Li8SeS3 (Pm-3m)

Li8SeS3 was derived from Li2S (Fm-3m) by replacing 25% of the S by Se in an ordered pattern.

How was it computed?
VASP relaxed the cell in PBE, with PBE PAW potentials (Li_sv, S, Se), a 520 eV cutoff, Gaussian smearing of 0.02 eV. That geometry also served for G0W0@PBEsol (VASP). A copy was also relaxed with the machine-learned potential MACE-MPA-0.

Computing times, on virtual CPUs of a shared server
Method | k-points | One run
PBE (VASP) | 4×4×4 | 29 s on 1 CPU
G0W0@PBEsol (VASP) | 2×2×2 | 6.9 min on 4 CPUs
MACE-MPA-0 | n/a | under 1 s on 1 CPU
One run is the wall time to compute the 12-atom cell from scratch, at fixed geometry with those k-points, plus any analysis of its bands, orbitals and charges, which differs between methods.

The G0W0@PBEsol gap is rough, as its k-mesh is coarse. The formation energy's elemental references include the S8 molecule.

What does the calculation predict?
Property | Method and value
Band gap (eV) | PBE gives 3.09, G0W0@PBEsol gives 4.59
Formation energy (eV/atom) | PBE gives −1.329, MACE-MPA-0 gives −1.318
Volume per atom (Å³) | PBE gives 16.07, MACE-MPA-0 gives 16.35
Mean static permittivity | PBE gives 7.9
Bulk modulus (GPa) | PBE gives 39, MACE-MPA-0 gives 36
Harmonic-mean electron mass (m_e) | PBE gives 0.399

In PBE the gap is direct in this ordered cell; the valence edge is mainly S p and Se p; the conduction edge is mainly Li p and S s.

What is known of its stability?
At 0 K, PBE finds no imaginary vibration at the zone centre. Its PBE energy of mixing from Li2S and Li2Se in the Fm-3m structure is +5 meV/atom.

Where are the atoms?
{"space_group": "Pm-3m (No. 221)", "abc_angstrom": [5.778, 5.778, 5.778], "angles": [90, 90, 90], "sites": [["Li", "8g", 0.2543, 0.2543, 0.2543], ["Se", "1a", 0, 0, 0], ["S", "3c", 0, 0.5, 0.5]]}